Relaxed structures from a DFT study of interstitial B in As2Se3 (C2/m)

They can include metastable forms and reference structures, such as a clean host or a free molecule. Learned potentials proposed many of the starting structures, and made any amorphous part.

A periodic cell (As40BSe60, charge +1), relaxed in r2SCAN+rVV10:
101
Lattice="-13.6814 0 -0.0324 -6.0329 9.333 -9.487 -6.0329 -9.333 -9.487" pbc="T T T"
Se -13.859 0.015 -18.677
As -16.2 -0.002 -17.671
Se -11.813 -1.855 -16.253
Se -18.643 -0.013 -16.266
Se -11.879 1.904 -16.182
Se -22.304 0.117 -15.895
Se -15.398 -1.864 -15.843
Se -15.418 1.868 -15.816
As -10.814 -3.728 -14.871
As -17.628 -1.874 -14.886
As -10.853 0.026 -14.878
As -17.657 1.862 -14.902
As -10.816 3.725 -14.751
As -20.939 -1.857 -13.685
As -13.973 -3.739 -13.631
As -14.004 -0.016 -13.602
As -20.895 1.892 -13.62
As -14.107 3.724 -13.578
Se -9.486 -5.615 -12.729
Se -16.22 -3.734 -12.715
Se -9.484 -1.846 -12.727
Se -16.249 -0.031 -12.688
Se -9.457 1.878 -12.692
Se -16.344 3.719 -12.67
Se -9.476 5.601 -12.691
Se -12.97 -5.6 -12.28
Se -19.927 -3.735 -12.35
Se -12.974 -1.879 -12.273
Se -19.915 0.034 -12.314
Se -13.074 1.864 -12.204
Se -19.906 3.747 -12.226
Se -13.15 5.599 -12.155
As -8.711 -7.46 -10.808
As -15.514 -5.605 -10.822
As -8.729 -3.737 -10.83
As -15.519 -1.875 -10.817
As -8.713 -0.011 -10.809
As -15.537 1.884 -10.834
As -8.709 3.715 -10.785
As -15.53 5.595 -10.816
As -8.707 7.479 -10.783
Se -17.918 -5.701 -10.195
Se -17.922 -1.767 -10.188
Se -17.894 1.908 -9.868
Se -11.038 -7.463 -9.829
Se -11.052 -3.735 -9.827
Se -11.039 -0.007 -9.826
Se -11.038 3.724 -9.816
Se -17.925 5.6 -9.783
Se -11.038 7.475 -9.817
Se -14.724 -7.487 -9.163
Se -7.841 -5.584 -9.209
Se -7.841 -1.876 -9.211
Se -14.723 0.017 -9.162
Se -7.825 1.858 -9.19
Se -14.663 3.746 -9.212
Se -7.831 5.603 -9.178
Se -14.666 7.451 -9.213
Se -14.899 -3.738 -9
As -18.37 -3.735 -8.819
As -17.058 -7.52 -8.252
As -10.189 -5.604 -8.197
As -10.187 -1.858 -8.198
As -17.056 0.062 -8.245
As -10.163 1.88 -8.184
As -17.03 3.76 -8.233
As -10.159 5.606 -8.194
As -17.031 7.447 -8.233
B -16.547 -3.733 -7.768
Se -12.634 -5.617 -6.807
Se -12.632 -1.847 -6.806
Se -12.61 1.882 -6.779
Se -5.778 3.731 -6.767
Se -12.613 5.603 -6.761
Se -5.841 -0.033 -6.693
Se -16.335 -2.056 -6.55
Se -16.341 -5.409 -6.547
Se -16.27 1.756 -6.405
Se -9.368 3.732 -6.357
Se -16.224 5.605 -6.356
Se -9.429 -3.736 -6.308
Se -9.383 -0.005 -6.329
Se -6.052 -3.728 -6.245
As -11.674 -3.733 -5.432
As -11.623 0.007 -5.414
As -4.819 1.847 -5.388
As -11.597 3.742 -5.399
As -4.776 -1.853 -5.261
As -14.91 3.723 -4.199
As -14.858 -3.733 -4.104
As -8.085 -1.869 -4.1
As -14.863 -0.024 -4.133
As -7.974 1.872 -4.129
Se -10.317 -1.859 -3.183
Se -3.426 -0.008 -3.207
Se -10.215 1.891 -3.21
Se -13.882 1.833 -2.828
Se -13.874 -1.88 -2.739
Se -7.042 -0.009 -2.734
As -9.507 -0.028 -1.353
Se -11.862 -0.04 -0.384

A periodic cell (As40BSe60, charge -1), relaxed in r2SCAN+rVV10:
101
Lattice="-13.6814 0 -0.0324 -6.0329 9.333 -9.487 -6.0329 -9.333 -9.487" pbc="T T T"
Se -13.884 0.027 -18.638
As -16.226 0 -17.683
Se -12.076 2.133 -16.491
Se -18.695 -0.03 -16.255
Se -11.707 -2.017 -16.156
Se -22.418 -0.171 -15.915
Se -15.428 -1.831 -15.794
Se -15.479 1.852 -15.837
B -10.597 -0.558 -15.449
As -11.038 3.819 -15.028
As -17.67 -1.859 -14.867
As -17.705 1.861 -14.9
As -10.66 -3.864 -14.772
As -11.519 0.91 -14.466
As -14.103 -3.689 -13.661
As -13.809 0.066 -13.747
As -20.964 -1.87 -13.605
As -14.158 3.737 -13.639
As -20.901 1.846 -13.519
Se -16.395 3.71 -12.766
Se -9.495 -5.619 -12.7
Se -16.333 -3.722 -12.705
Se -9.533 -1.8 -12.662
Se -9.453 5.531 -12.574
Se -16.528 -0.027 -12.545
Se -9.402 1.923 -12.451
Se -13.095 -5.556 -12.279
Se -19.968 -3.717 -12.264
Se -13.04 -1.809 -12.322
Se -19.849 3.708 -12.262
Se -13.117 5.578 -12.302
Se -19.951 -0.044 -12.158
Se -13.3 1.871 -12.073
As -15.664 -1.742 -10.974
As -15.666 1.748 -10.95
As -8.69 -7.497 -10.789
As -15.493 -5.536 -10.755
As -8.766 -3.681 -10.818
As -15.53 5.504 -10.806
As -8.683 7.397 -10.781
As -8.67 0.027 -10.748
As -8.628 3.69 -10.706
Se -17.876 5.461 -9.89
Se -11.059 -7.475 -9.828
Se -17.869 -5.584 -9.84
Se -11.088 -3.71 -9.822
Se -17.894 -1.888 -9.793
Se -11.056 0.01 -9.76
Se -10.966 3.723 -9.795
Se -11.015 7.421 -9.823
Se -18.032 1.83 -9.668
Se -14.732 0.042 -9.262
Se -14.653 7.416 -9.282
Se -14.736 -7.498 -9.198
Se -7.887 -5.569 -9.21
Se -7.857 -1.923 -9.153
Se -14.682 3.713 -9.228
Se -14.66 -3.769 -9.147
Se -7.816 1.818 -9.051
Se -7.787 5.668 -9.057
As -17.076 -7.468 -8.275
As -16.933 7.366 -8.279
As -10.208 -5.607 -8.21
As -16.943 -3.7 -8.177
As -10.201 -1.859 -8.181
As -17.043 0.02 -8.213
As -17.015 3.658 -8.239
As -10.178 1.85 -8.136
As -10.11 5.618 -8.145
Se -12.681 -5.613 -6.755
Se -5.824 -3.544 -6.823
Se -12.636 -1.863 -6.716
Se -12.626 1.865 -6.703
Se -12.627 5.599 -6.745
Se -5.783 -0.009 -6.648
Se -5.738 3.674 -6.638
Se -16.378 -5.67 -6.292
Se -9.402 -3.766 -6.297
Se -16.195 -1.908 -6.282
Se -9.39 -0.02 -6.301
Se -16.19 1.823 -6.312
Se -9.386 3.735 -6.275
Se -16.121 5.557 -6.298
As -11.641 -3.759 -5.367
As -11.642 3.743 -5.364
As -4.775 -1.863 -5.34
As -11.61 -0.023 -5.314
As -4.733 1.828 -5.295
As -8.097 -1.872 -4.171
As -14.913 3.725 -4.173
As -14.907 -3.765 -4.146
As -14.893 -0.024 -4.137
As -8.083 1.884 -4.149
Se -10.332 -1.88 -3.243
Se -10.313 1.869 -3.216
Se -3.429 -0.047 -3.15
Se -13.875 -1.929 -2.793
Se -7.089 -0.009 -2.79
Se -13.911 1.858 -2.756
As -9.565 -0.013 -1.414
Se -11.873 -0.081 -0.394

A periodic cell (As40BSe60, charge -3), relaxed in r2SCAN+rVV10:
101
Lattice="-13.6814 0 -0.0324 -6.0329 9.333 -9.487 -6.0329 -9.333 -9.487" pbc="T T T"
Se -13.773 -0.013 -18.843
As -15.975 -0.005 -17.456
Se -11.628 -1.678 -16.123
Se -18.534 0.001 -16.142
Se -11.633 1.655 -16.116
Se -15.08 -1.857 -16.043
Se -15.094 1.847 -16.032
Se -22.3 -0.005 -15.939
B -10.627 -0.011 -15.407
As -10.606 -3.419 -14.629
As -17.741 -1.846 -14.615
As -17.783 1.849 -14.63
As -10.62 3.399 -14.615
As -20.145 -1.86 -13.778
As -20.185 1.849 -13.787
As -14.201 -3.747 -13.617
As -14.21 -0.004 -13.555
As -14.216 3.75 -13.626
As -11.008 -0.014 -13.394
Se -9.54 -1.849 -12.92
Se -9.567 1.841 -12.913
Se -9.513 -5.55 -12.715
Se -16.448 -3.757 -12.718
Se -16.487 0.003 -12.737
Se -16.45 3.758 -12.695
Se -9.553 5.558 -12.724
Se -13.14 -5.581 -12.288
Se -19.842 -3.782 -12.262
Se -19.871 3.786 -12.296
Se -13.142 5.581 -12.304
Se -13.286 -1.903 -12.161
Se -13.284 1.897 -12.176
Se -19.8 -0.001 -12.136
As -8.751 -7.503 -10.832
As -8.824 -3.779 -10.796
As -15.671 1.913 -10.761
As -8.838 3.753 -10.796
As -15.601 5.578 -10.751
As -8.764 7.484 -10.85
As -15.6 -5.57 -10.726
As -15.671 -1.903 -10.742
As -8.647 -0.005 -10.707
Se -11.019 -7.427 -9.787
Se -17.946 -5.572 -9.818
Se -11.099 -3.688 -9.808
Se -18.031 -1.871 -9.756
Se -18.026 1.882 -9.774
Se -11.12 3.674 -9.805
Se -17.941 5.585 -9.835
Se -11.028 7.423 -9.795
Se -11.135 -0.007 -9.713
Se -7.817 -5.512 -9.294
Se -7.831 5.5 -9.32
Se -14.637 -7.423 -9.227
Se -14.734 -3.692 -9.203
Se -7.864 -1.794 -9.23
Se -14.789 -0.006 -9.2
Se -7.869 1.812 -9.249
Se -14.735 3.695 -9.209
Se -14.636 7.431 -9.231
As -16.954 -7.525 -8.167
As -10.298 -1.883 -8.211
As -17.166 0.017 -8.194
As -10.318 1.886 -8.204
As -16.943 7.515 -8.177
As -10.093 -5.79 -8.086
As -17.248 -3.777 -8.119
As -17.223 3.791 -8.132
As -10.105 5.783 -8.088
Se -5.849 -3.681 -6.818
Se -12.615 -1.893 -6.758
Se -5.881 0.015 -6.756
Se -12.608 1.883 -6.756
Se -5.837 3.712 -6.824
Se -12.565 -5.635 -6.714
Se -12.55 5.639 -6.7
Se -16.19 -5.636 -6.369
Se -16.176 5.63 -6.385
Se -9.355 -3.74 -6.251
Se -16.341 -1.86 -6.308
Se -9.411 -0.002 -6.277
Se -16.335 1.886 -6.318
Se -9.348 3.738 -6.268
As -4.945 -1.912 -5.425
As -4.943 1.935 -5.434
As -11.588 -3.771 -5.344
As -11.621 -0.003 -5.349
As -11.564 3.78 -5.331
As -14.976 -3.77 -4.232
As -8.125 -1.873 -4.176
As -15.009 -0.001 -4.245
As -8.118 1.876 -4.17
As -14.925 3.772 -4.2
Se -10.346 -1.845 -3.18
Se -3.527 0.015 -3.161
Se -10.341 1.843 -3.188
Se -13.946 -1.873 -2.919
Se -13.928 1.869 -2.902
Se -7.076 0.001 -2.818
As -9.518 0.001 -1.392
Se -11.824 0.004 -0.383

A periodic cell (As40BSe60, atomic moments summing to 0.6 μB), relaxed in r2SCAN+rVV10:
101
Lattice="-13.6814 0 -0.0324 -6.0329 9.333 -9.487 -6.0329 -9.333 -9.487" pbc="T T T"
Se -13.857 0.014 -18.617
As -16.205 0.012 -17.653
Se -11.996 2.133 -16.336
Se -11.694 -1.979 -16.153
Se -18.67 -0.026 -16.238
Se -22.374 -0.172 -15.88
Se -15.401 -1.849 -15.757
Se -15.461 1.862 -15.786
B -10.545 -0.555 -15.405
As -10.957 3.909 -14.958
As -17.699 1.867 -14.869
As -10.668 -3.852 -14.78
As -17.656 -1.86 -14.847
As -11.563 0.806 -14.367
As -14.11 -3.733 -13.624
As -20.963 -1.886 -13.612
As -14.079 0.027 -13.594
As -20.958 1.853 -13.587
As -14.152 3.742 -13.588
Se -9.492 -5.628 -12.676
Se -16.337 -3.759 -12.666
Se -9.533 -1.837 -12.655
Se -16.397 3.746 -12.734
Se -16.459 -0.035 -12.607
Se -9.496 1.907 -12.575
Se -9.474 5.58 -12.587
Se -13.102 -1.84 -12.259
Se -19.917 3.702 -12.274
Se -13.113 5.595 -12.252
Se -13.088 -5.588 -12.232
Se -19.957 -3.723 -12.244
Se -19.966 -0.015 -12.223
Se -13.324 1.889 -12.01
As -15.62 -1.816 -10.872
As -15.648 1.827 -10.852
As -8.678 -7.497 -10.752
As -15.52 -5.577 -10.778
As -8.756 -3.702 -10.812
As -8.721 0.015 -10.766
As -15.574 5.543 -10.832
As -8.692 7.429 -10.782
As -8.677 3.722 -10.727
Se -17.903 5.507 -9.891
Se -11.046 -7.484 -9.798
Se -17.879 -5.606 -9.827
Se -11.08 -3.733 -9.803
Se -17.913 -1.873 -9.829
Se -11.071 0.004 -9.78
Se -11.017 3.751 -9.782
Se -11.02 7.446 -9.797
Se -18.066 1.842 -9.695
Se -14.708 -7.482 -9.16
Se -7.859 -5.574 -9.172
Se -14.677 -3.722 -9.163
Se -7.87 -1.881 -9.173
Se -14.741 0.047 -9.234
Se -14.721 3.686 -9.228
Se -14.64 7.403 -9.25
Se -7.853 1.836 -9.092
Se -7.802 5.605 -9.12
As -16.925 7.37 -8.259
As -17.05 -7.46 -8.25
As -10.189 -5.598 -8.19
As -16.974 -3.682 -8.191
As -10.205 -1.859 -8.172
As -17.085 0.045 -8.206
As -17.072 3.671 -8.235
As -10.148 5.604 -8.158
As -10.19 1.859 -8.142
Se -12.66 -5.599 -6.756
Se -5.83 -3.563 -6.807
Se -12.648 -1.859 -6.752
Se -12.611 5.601 -6.759
Se -5.821 0.008 -6.681
Se -12.654 1.87 -6.735
Se -5.778 3.698 -6.644
Se -16.327 -5.6 -6.309
Se -9.405 -3.742 -6.298
Se -16.225 -1.874 -6.306
Se -9.414 -0.005 -6.308
Se -16.236 1.836 -6.34
Se -9.398 3.719 -6.285
Se -16.133 5.532 -6.322
As -11.647 -3.741 -5.374
As -4.79 -1.825 -5.351
As -11.65 -0.005 -5.363
As -11.648 3.735 -5.374
As -4.775 1.843 -5.319
As -14.921 -3.747 -4.145
As -8.07 -1.863 -4.131
As -14.891 -0.017 -4.117
As -8.058 1.869 -4.11
As -14.897 3.713 -4.129
Se -10.31 -1.858 -3.203
Se -10.291 1.859 -3.168
Se -3.436 -0.031 -3.139
Se -13.883 -1.902 -2.776
Se -7.054 -0.007 -2.752
Se -13.901 1.854 -2.723
As -9.529 -0.018 -1.356
Se -11.848 -0.06 -0.361

A periodic cell (As20BSe30, charge +3), relaxed in r2SCAN+rVV10:
51
Lattice="-0.8078 0 9.4708 6.8407 -9.333 0.0162 6.8407 9.333 0.0162" pbc="T T T"
Se 5.067 5.501 0.324
Se 4.97 -1.833 0.416
Se 4.995 1.841 0.372
Se 4.938 -5.534 0.467
As 9.606 -0.013 1.194
As 9.55 -3.882 1.258
As 2.581 -1.782 1.322
As 2.646 1.84 1.409
As 9.443 3.904 1.578
Se 7.201 -0.079 2.614
Se 7.027 -7.447 2.725
Se 6.988 3.708 2.734
Se 6.952 7.514 2.656
Se 7.107 -3.706 2.797
Se 3.334 -0.048 3.238
Se 10.252 1.925 3.219
Se 3.424 3.669 3.24
Se 3.274 -3.736 3.273
Se 10.393 -1.924 3.361
As 8.033 -5.608 4.14
As 8.056 -1.879 4.133
As 1.09 0.021 4.069
As 8.03 1.815 4.061
As 7.823 5.656 4.074
As 11.583 -0.458 5.026
As 4.764 5.357 5.364
As 4.921 -1.905 5.52
As 4.88 1.731 5.47
As 4.887 -5.629 5.563
Se 9.373 -3.858 6.303
Se 2.625 -1.89 6.329
Se 2.625 1.786 6.336
Se 9.386 3.799 6.327
Se 9.652 -0.005 6.372
Se 5.805 7.262 6.557
Se 5.763 3.601 6.849
Se 5.724 -7.496 6.927
Se 5.824 -3.738 6.902
Se 5.856 -0.07 6.888
B 10.893 0.98 7.723
As 10.274 -2.094 8.151
As 3.357 0.046 8.225
As 3.369 3.618 8.17
As 3.266 -3.482 8.252
As 9.77 2.531 8.339
Se 7.83 -5.617 9.246
Se 7.943 -1.928 9.167
Se 1.002 0.029 9.182
Se 7.784 5.672 9.203
Se 7.716 1.815 9.257
Se 11.227 -0.032 9.475

A periodic cell (As40BSe60, charge +3), relaxed in r2SCAN+rVV10:
101
Lattice="-13.6814 0 -0.0324 -6.0329 9.333 -9.487 -6.0329 -9.333 -9.487" pbc="T T T"
Se -13.871 0.027 -18.724
As -16.206 0.062 -17.758
Se -18.695 -0.028 -16.299
Se -11.867 1.912 -16.255
Se -11.875 -1.798 -16.224
Se -15.481 1.89 -15.854
Se -22.315 0.042 -15.83
Se -15.403 -1.888 -15.649
As -17.729 1.874 -14.979
As -17.745 -1.845 -14.86
As -10.86 0.079 -14.855
As -10.878 3.788 -14.896
As -10.886 -3.649 -14.804
As -14.193 -0.41 -14.039
As -14.15 -3.956 -13.661
As -20.916 -1.841 -13.59
As -20.942 1.872 -13.624
As -14.052 3.718 -13.486
Se -9.518 -5.577 -12.687
Se -16.384 -3.82 -12.686
Se -9.496 -1.834 -12.692
Se -9.497 1.887 -12.672
Se -16.368 3.84 -12.685
Se -9.492 5.635 -12.722
Se -16.107 0.041 -12.624
Se -13.105 -2.049 -12.47
Se -19.923 0.02 -12.253
Se -13.114 -5.711 -12.227
Se -19.96 -3.717 -12.23
Se -19.976 3.761 -12.24
Se -13.097 5.638 -12.198
Se -13.177 1.862 -12.068
B -14.852 1 -11.273
As -15.508 -2.066 -10.87
As -8.685 3.738 -10.874
As -8.711 7.495 -10.868
As -8.705 -7.439 -10.848
As -15.584 -5.659 -10.822
As -8.742 -3.721 -10.836
As -8.712 0.009 -10.808
As -15.627 5.882 -10.76
As -15.99 2.554 -10.687
Se -11.089 -3.737 -9.866
Se -17.849 -1.858 -9.889
Se -11.056 0.005 -9.861
Se -11.052 7.462 -9.871
Se -11.068 -7.511 -9.826
Se -17.92 -5.596 -9.841
Se -18.072 1.935 -9.83
Se -11.08 3.793 -9.826
Se -17.958 5.713 -9.814
Se -14.54 -0.008 -9.511
Se -7.839 5.612 -9.253
Se -14.717 -7.46 -9.166
Se -7.871 -5.577 -9.213
Se -14.678 -3.789 -9.194
Se -7.865 -1.858 -9.203
Se -7.856 1.896 -9.207
Se -14.763 3.832 -9.101
Se -14.735 7.549 -9.144
As -10.189 5.551 -8.358
As -10.21 -1.867 -8.252
As -16.995 -0.02 -8.316
As -17.072 -7.42 -8.191
As -10.203 -5.573 -8.235
As -17.032 -3.756 -8.214
As -10.19 1.85 -8.199
As -17.114 7.611 -8.201
As -17.127 3.932 -7.989
Se -12.714 -5.626 -6.875
Se -12.711 -1.837 -6.905
Se -5.698 0.013 -6.9
Se -5.802 -3.701 -6.807
Se -12.674 1.884 -6.837
Se -5.823 3.806 -6.717
Se -12.647 5.665 -6.726
Se -16.28 -5.569 -6.367
Se -16.21 -1.838 -6.424
Se -9.459 -0.012 -6.382
Se -16.256 1.942 -6.358
Se -9.434 3.7 -6.362
Se -16.3 5.652 -6.352
Se -9.506 -3.743 -6.346
As -11.782 -3.701 -5.542
As -4.759 -1.839 -5.456
As -11.71 0.013 -5.494
As -4.782 1.861 -5.398
As -11.641 3.726 -5.421
As -14.907 -3.698 -4.171
As -14.916 0.038 -4.173
As -8.058 -1.885 -4.107
As -8.07 1.794 -4.13
As -14.921 3.756 -4.148
Se -10.317 -1.849 -3.166
Se -3.472 0.025 -3.228
Se -10.324 1.833 -3.198
Se -13.914 -1.828 -2.81
Se -13.939 1.901 -2.77
Se -7.069 -0.03 -2.747
As -9.547 0.084 -1.33
Se -11.899 0.058 -0.372

A periodic cell (As20BSe30, charge +3), relaxed in r2SCAN+rVV10:
51
Lattice="-0.8078 0 9.4708 6.8407 -9.333 0.0162 6.8407 9.333 0.0162" pbc="T T T"
Se 5.32 5.565 0.155
Se 4.922 -5.593 0.314
Se 11.877 0.015 0.313
Se 5.027 1.867 0.335
Se 4.943 -1.853 0.376
As 9.544 -0.054 1.317
As 2.683 1.928 1.333
As 9.393 3.688 1.251
As 9.371 -3.718 1.383
As 2.673 -1.757 1.463
Se 7.252 -3.721 2.657
Se 7.116 -7.49 2.809
Se 7.118 0.054 2.811
Se 7.075 3.703 2.845
Se 7.082 7.515 2.843
Se 3.434 -3.735 3.101
Se 10.322 -1.835 3.237
Se 3.482 3.735 3.245
Se 3.521 -0.01 3.295
Se 10.357 1.931 3.367
As 8.136 -5.631 4.176
As 8.136 -1.786 4.174
As 1.204 0.003 4.173
As 8.015 1.891 4.199
As 8.117 5.609 4.186
As 11.39 0.35 5.089
As 4.595 1.583 5.23
As 4.79 -5.493 5.427
As 4.757 -1.935 5.43
As 4.782 5.588 5.391
Se 9.413 -3.727 6.342
Se 2.522 -1.875 6.317
Se 9.367 0.002 6.307
Se 2.528 1.87 6.312
Se 9.381 3.781 6.323
Se 5.719 -7.401 6.631
Se 5.713 -0.055 6.688
Se 5.735 -3.711 6.918
Se 5.864 3.921 6.891
Se 5.904 7.211 6.949
As 3.373 -3.729 8.084
As 10.257 -1.842 8.147
As 10.198 1.879 8.224
As 3.381 3.705 8.173
B 6.003 5.554 8.169
As 3.327 -0.015 8.295
Se 7.86 -5.582 9.231
Se 7.867 -1.854 9.229
Se 0.997 0.061 9.237
Se 7.833 1.81 9.155
Se 7.794 5.617 9.218

A periodic cell (As20BSe30, charge +3), relaxed in r2SCAN+rVV10:
51
Lattice="-0.8078 0 9.4708 6.8407 -9.333 0.0162 6.8407 9.333 0.0162" pbc="T T T"
Se 5.327 -1.905 0.116
Se 5.012 -5.638 0.244
Se 11.755 -0.057 0.299
Se 4.989 1.868 0.266
Se 4.99 5.557 0.307
As 2.637 1.837 1.236
As 2.506 -1.881 1.319
As 9.407 0.036 1.345
As 9.559 3.77 1.298
As 9.514 -3.891 1.459
Se 7.238 7.46 2.595
Se 7.072 -7.506 2.732
Se 7.078 -3.746 2.745
Se 7.082 0.026 2.802
Se 7.109 3.677 2.768
Se 3.488 -3.768 3.148
Se 10.281 -1.889 3.11
Se 3.508 0.009 3.247
Se 3.417 3.71 3.179
Se 10.364 1.801 3.258
As 7.99 -5.61 4.09
As 1.285 0.046 4.091
As 8.035 1.844 4.141
As 8.15 5.505 4.105
As 8.12 -1.904 4.164
As 4.571 -5.965 5.105
As 4.719 -1.718 5.303
As 4.777 1.93 5.343
As 11.569 -0.147 5.384
As 4.825 5.521 5.381
Se 9.411 -3.775 6.23
Se 9.357 3.712 6.243
Se 2.544 -1.865 6.288
Se 9.347 -0.072 6.27
Se 2.524 1.856 6.263
Se 5.702 -7.571 6.591
Se 5.727 0.092 6.671
Se 5.919 -3.452 6.839
Se 5.762 3.723 6.786
Se 5.737 7.372 6.83
As 10.267 -1.972 8.049
As 3.297 0.085 8.029
As 3.365 -3.759 8.076
As 10.152 1.783 8.223
As 3.347 3.728 8.224
B 6.051 -2.358 8.463
Se 0.97 -0.016 9.124
Se 7.819 -5.674 9.203
Se 7.819 -1.965 9.182
Se 7.825 1.867 9.18
Se 7.872 5.603 9.178

A periodic cell (As20BSe30, charge +1), relaxed in r2SCAN+rVV10:
51
Lattice="-0.8078 0 9.4708 6.8407 -9.333 0.0162 6.8407 9.333 0.0162" pbc="T T T"
Se 5.031 -1.848 0.231
Se 5.031 5.605 0.236
Se 5.064 -5.594 0.269
Se 11.905 0.015 0.286
Se 5.01 1.879 0.265
As 9.536 -3.703 1.197
As 2.692 -1.867 1.172
As 2.663 1.881 1.186
As 9.623 0.049 1.382
As 9.621 3.711 1.383
Se 6.997 -7.455 2.708
Se 7.082 -3.73 2.744
Se 7.085 7.487 2.745
Se 7.164 0.014 2.779
Se 7.17 3.74 2.784
Se 10.44 1.877 3.135
Se 3.507 -3.683 3.271
Se 10.345 -1.895 3.285
Se 3.351 0.177 3.547
Se 3.352 3.577 3.545
As 7.799 -5.593 4.138
As 8.107 -1.855 4.13
As 0.958 0.012 4.124
As 8.206 1.875 4.133
As 8.113 5.612 4.135
B 3.59 1.877 4.741
As 4.726 -1.861 5.346
As 5.587 1.88 5.257
As 4.717 -5.584 5.383
As 11.564 0.011 5.403
As 4.729 5.616 5.35
Se 9.373 -3.719 6.346
Se 2.532 -1.86 6.333
Se 9.34 0.006 6.32
Se 2.332 1.879 6.317
Se 9.336 3.748 6.32
Se 5.67 -7.452 6.769
Se 5.7 -3.717 6.761
Se 5.763 -0.007 6.79
Se 5.761 3.762 6.798
Se 5.707 7.472 6.76
As 3.343 0.06 8.045
As 3.373 -3.704 8.144
As 3.34 3.699 8.051
As 10.215 -1.878 8.156
As 10.195 1.876 8.198
Se 7.807 -5.63 9.199
Se 7.844 -1.928 9.239
Se 0.968 0.051 9.179
Se 7.841 5.68 9.237
Se 7.859 1.879 9.325

A periodic cell (As20BSe30, charge +1), relaxed in r2SCAN+rVV10:
51
Lattice="-0.8078 0 9.4708 6.8407 -9.333 0.0162 6.8407 9.333 0.0162" pbc="T T T"
Se 5.033 -5.616 0.315
Se 11.811 -0.002 0.255
Se 5.027 5.618 0.316
Se 5.066 -1.871 0.359
Se 5.066 1.876 0.357
As 9.447 -3.706 1.37
As 2.703 -1.87 1.39
As 9.474 -0.003 1.363
As 2.704 1.872 1.392
As 9.448 3.708 1.37
Se 7.119 -3.781 2.716
Se 7.091 0 2.74
Se 7.125 3.781 2.713
Se 7.231 -7.685 2.836
Se 7.229 7.687 2.839
Se 3.431 0.001 3.139
Se 3.47 -3.726 3.214
Se 10.294 -1.86 3.222
Se 10.293 1.856 3.226
Se 3.473 3.728 3.211
B 1.455 0.002 3.617
As 8.094 -5.666 4.133
As 8.067 -1.88 4.097
As 8.066 1.878 4.098
As 8.092 5.668 4.134
As 4.861 -1.818 5.309
As 4.863 1.818 5.314
As 4.714 -5.574 5.39
As 4.716 5.575 5.396
As 11.595 0 5.463
As 1.166 0 5.647
Se 2.554 -1.907 6.236
Se 2.553 1.91 6.237
Se 9.33 -3.77 6.3
Se 9.35 0.001 6.321
Se 9.334 3.771 6.306
Se 5.758 -3.684 6.675
Se 5.851 -0.001 6.682
Se 5.761 3.684 6.676
Se 5.658 -7.405 6.828
Se 5.657 7.406 6.832
As 10.093 -1.861 8.176
As 10.095 1.858 8.18
As 3.355 -3.826 8.323
As 3.352 3.822 8.325
As 3.448 -0.002 8.37
Se 7.847 -5.573 9.239
Se 1.085 -0.002 9.209
Se 7.847 5.569 9.239
Se 7.759 -1.867 9.255
Se 7.762 1.868 9.256

A periodic cell (As20BSe30, charge +1), relaxed in r2SCAN+rVV10:
51
Lattice="-0.8078 0 9.4708 6.8407 -9.333 0.0162 6.8407 9.333 0.0162" pbc="T T T"
Se 5.009 -5.573 0.243
Se 5.08 -1.872 0.175
Se 11.847 0.059 0.285
Se 4.993 1.811 0.329
Se 5.065 5.57 0.3
As 9.534 -3.661 1.311
As 2.734 -1.958 1.279
As 9.502 0.032 1.313
As 9.461 3.64 1.333
As 2.685 1.868 1.396
Se 7.126 -3.633 2.631
Se 7.1 -0.007 2.688
Se 7.096 3.694 2.696
Se 7.061 -7.306 2.94
Se 7.434 7.512 2.956
Se 3.552 -3.857 3.169
Se 10.344 -1.829 3.184
Se 3.629 -0.105 3.183
Se 10.287 1.835 3.185
Se 3.479 3.788 3.174
As 8.1 -1.811 4.05
As 8.082 -5.378 4.101
B 1.978 -0.775 4.119
As 8.042 1.841 4.066
As 8.178 5.442 4.148
As 0.792 0.665 4.885
As 4.702 1.765 5.124
As 4.913 -1.882 5.196
As 4.681 -5.602 5.391
As 4.842 5.589 5.422
As 11.754 0.021 5.54
Se 2.551 -1.819 5.873
Se 2.433 1.937 6.148
Se 9.447 -3.697 6.334
Se 9.428 -0.015 6.343
Se 9.294 3.7 6.292
Se 5.725 0.029 6.569
Se 5.684 -3.719 6.704
Se 5.72 3.658 6.654
Se 5.834 7.461 6.833
Se 5.596 -7.376 6.981
As 10.073 1.827 8.138
As 3.337 -3.825 8.21
As 10.178 -1.807 8.151
As 3.337 0.003 8.25
As 3.364 3.84 8.251
Se 7.861 -1.857 9.157
Se 1.02 -0.053 9.243
Se 7.701 1.844 9.249
Se 7.826 5.573 9.236
Se 7.855 -5.583 9.258

A periodic cell (As20BSe30, charge -3), relaxed in r2SCAN+rVV10:
51
Lattice="-0.8078 0 9.4708 6.8407 -9.333 0.0162 6.8407 9.333 0.0162" pbc="T T T"
Se 5.067 -5.522 0.125
Se 5.162 -1.821 0.307
Se 11.887 -0.036 0.25
Se 5.096 1.835 0.354
Se 5.149 5.558 0.428
As 2.911 -1.858 1.215
As 9.598 -0.036 1.241
As 9.563 3.613 1.266
As 9.714 -3.812 1.484
As 2.725 2.024 1.518
Se 6.869 -7.308 2.384
Se 7.019 -3.498 2.634
Se 7.233 3.631 2.834
Se 7.189 0 2.884
Se 7.372 7.367 2.995
Se 3.446 3.676 3.147
Se 3.448 -0.035 3.212
Se 3.728 -3.828 3.279
Se 10.443 -1.92 3.307
Se 10.505 1.826 3.273
As 7.253 -5.57 4.056
As 8.175 -1.908 4.148
B 1.739 -0.711 4.089
As 8.264 1.808 4.178
As 8.281 5.426 4.216
As 0.585 0.96 4.537
As 4.819 -5.5 4.964
As 4.753 -1.768 5.131
As 11.976 0.07 5.282
As 4.608 1.879 5.425
As 4.757 5.621 5.369
Se 2.373 -1.634 5.878
Se 9.398 -3.791 6.345
Se 9.279 -0.05 6.45
Se 5.632 -3.648 6.524
Se 9.077 3.668 6.51
Se 5.718 0.031 6.621
Se 2.487 1.9 6.602
Se 5.726 3.708 6.717
Se 5.859 7.44 6.684
Se 5.579 -7.446 6.833
As 10.112 1.795 7.901
As 3.229 -3.968 8.02
As 10.163 -1.784 8.092
As 3.415 0.089 8.293
As 3.454 3.771 8.293
Se 7.91 -1.836 9.232
Se 1.085 -0.182 9.186
Se 7.925 -5.527 9.278
Se 7.85 5.484 9.322
Se 7.741 1.818 9.372
